Relaxed structures: PdTe

Films of PdTe with (11-20) faces were cut to different thicknesses. Each has the bulk's composition, and bare surfaces. The in-plane lattice was held at the bulk's, and all atoms relaxed.

The (11-20) surface of PdTe (R3m), 5.5 Å film, relaxed in r2SCAN:
6
Lattice="3.7696 0 0 -1.2565 6.464 0 0 0 16.764" pbc="T T F"
Te -0.625 4.301 6.438
Pd 1.223 2.445 7
Te 3.045 1.045 8.382
Pd 1.31 4.853 8.382
Pd 1.223 2.445 9.764
Te -0.625 4.301 10.326

The (11-20) surface of PdTe (R3m), 5.5 Å film, relaxed in PBEsol:
6
Lattice="3.7374 0 0 -1.2458 6.3796 0 0 0 16.764" pbc="T T F"
Te -0.62 4.254 6.464
Pd 1.213 2.403 7.009
Te 3.027 1.029 8.382
Pd 1.289 4.796 8.382
Pd 1.213 2.403 9.755
Te -0.62 4.254 10.3

The (11-20) surface of PdTe (R3m), 11.0 Å film, relaxed in r2SCAN:
12
Lattice="3.7696 0 0 -1.2565 6.464 0 0 0 22.2887" pbc="T T F"
Te -0.643 4.276 6.371
Pd 1.214 2.457 7.012
Te 3.063 1.044 8.244
Pd 1.284 4.866 8.355
Pd 1.279 2.419 9.814
Te -0.646 4.331 10.221
Te 1.867 1.099 12.067
Pd 2.535 5.651 12.475
Pd 0.028 1.634 13.933
Te 0.55 4.276 14.045
Pd 2.47 5.689 15.277
Te 1.87 1.044 15.918

The (11-20) surface of PdTe (R3m), 11.0 Å film, relaxed in PBEsol:
12
Lattice="3.7374 0 0 -1.2458 6.3796 0 0 0 22.2887" pbc="T T F"
Te -0.634 4.239 6.437
Pd 1.21 2.424 7.051
Te 3.046 1.026 8.284
Pd 1.266 4.811 8.393
Pd 1.257 2.371 9.828
Te -0.643 4.268 10.242
Te 1.849 1.078 12.047
Pd 2.503 5.561 12.461
Pd 0.02 1.621 13.895
Te 0.555 4.215 14.004
Pd 2.456 5.613 15.238
Te 1.858 1.049 15.852

The (11-20) surface of PdTe (R3m), 16.6 Å film, relaxed in r2SCAN:
18
Lattice="3.7696 0 0 -1.2565 6.464 0 0 0 27.8134" pbc="T T F"
Te -0.669 4.306 6.348
Pd 1.187 2.48 6.968
Te 3.037 1.054 8.187
Pd 1.262 4.886 8.334
Pd 1.255 2.418 9.769
Te -0.664 4.325 10.19
Te 1.891 1.075 12.002
Pd 2.568 5.621 12.48
Pd 0.055 1.604 13.907
Te 0.632 4.244 13.907
Pd 2.568 5.621 15.333
Te 1.891 1.075 15.811
Te -0.664 4.325 17.624
Pd 1.255 2.418 18.044
Pd 1.262 4.886 19.479
Te 3.037 1.054 19.626
Pd 1.187 2.48 20.846
Te -0.669 4.306 21.466

The (11-20) surface of PdTe (R3m), 16.6 Å film, relaxed in PBEsol:
18
Lattice="3.7374 0 0 -1.2458 6.3796 0 0 0 27.8134" pbc="T T F"
Te -0.657 4.27 6.448
Pd 1.185 2.447 7.042
Te 3.021 1.038 8.265
Pd 1.244 4.831 8.408
Pd 1.233 2.371 9.822
Te -0.66 4.264 10.244
Te 1.877 1.062 12.02
Pd 2.54 5.54 12.494
Pd 0.049 1.588 13.907
Te 0.63 4.179 13.907
Pd 2.54 5.54 15.32
Te 1.877 1.062 15.793
Te -0.66 4.264 17.569
Pd 1.233 2.371 17.992
Pd 1.244 4.831 19.406
Te 3.021 1.038 19.549
Pd 1.185 2.447 20.771
Te -0.657 4.27 21.365

The (11-20) surface of PdTe (R3m), 22.1 Å film, relaxed in r2SCAN:
24
Lattice="3.7696 0 0 -1.2565 6.464 0 0 0 33.3381" pbc="T T F"
Te -0.678 4.307 6.307
Pd 1.178 2.481 6.931
Te 3.027 1.06 8.16
Pd 1.253 4.89 8.291
Pd 1.245 2.426 9.735
Te -0.674 4.336 10.149
Te 1.876 1.089 11.974
Pd 2.553 5.63 12.439
Pd 0.039 1.619 13.88
Te 0.619 4.251 13.857
Pd 2.555 5.621 15.288
Te 1.878 1.074 15.774
Te -0.635 4.306 17.564
Pd 1.299 2.389 18.05
Te 3.132 1.019 19.481
Pd 1.295 4.851 19.458
Pd 1.297 2.398 20.899
Te -0.637 4.321 21.364
Te 1.839 1.104 23.189
Pd 2.502 5.658 23.603
Pd -0.004 1.658 25.047
Te 0.514 4.292 25.178
Pd 2.435 5.713 26.407
Te 1.835 1.075 27.031

The (11-20) surface of PdTe (R3m), 22.1 Å film, relaxed in PBEsol:
24
Lattice="3.7374 0 0 -1.2458 6.3796 0 0 0 33.3381" pbc="T T F"
Te -0.665 4.273 6.445
Pd 1.178 2.45 7.043
Te 3.014 1.045 8.273
Pd 1.237 4.837 8.402
Pd 1.225 2.381 9.824
Te -0.669 4.275 10.241
Te 1.861 1.075 12.027
Pd 2.525 5.549 12.49
Pd 0.032 1.602 13.915
Te 0.617 4.186 13.895
Pd 2.527 5.542 15.313
Te 1.864 1.063 15.79
Te -0.628 4.253 17.548
Pd 1.281 2.352 18.025
Te 3.109 0.996 19.443
Pd 1.277 4.792 19.423
Pd 1.279 2.359 20.848
Te -0.63 4.265 21.311
Te 1.822 1.085 23.097
Pd 2.471 5.571 23.514
Pd -0.009 1.647 24.936
Te 0.522 4.235 25.065
Pd 2.423 5.64 26.295
Te 1.827 1.083 26.894
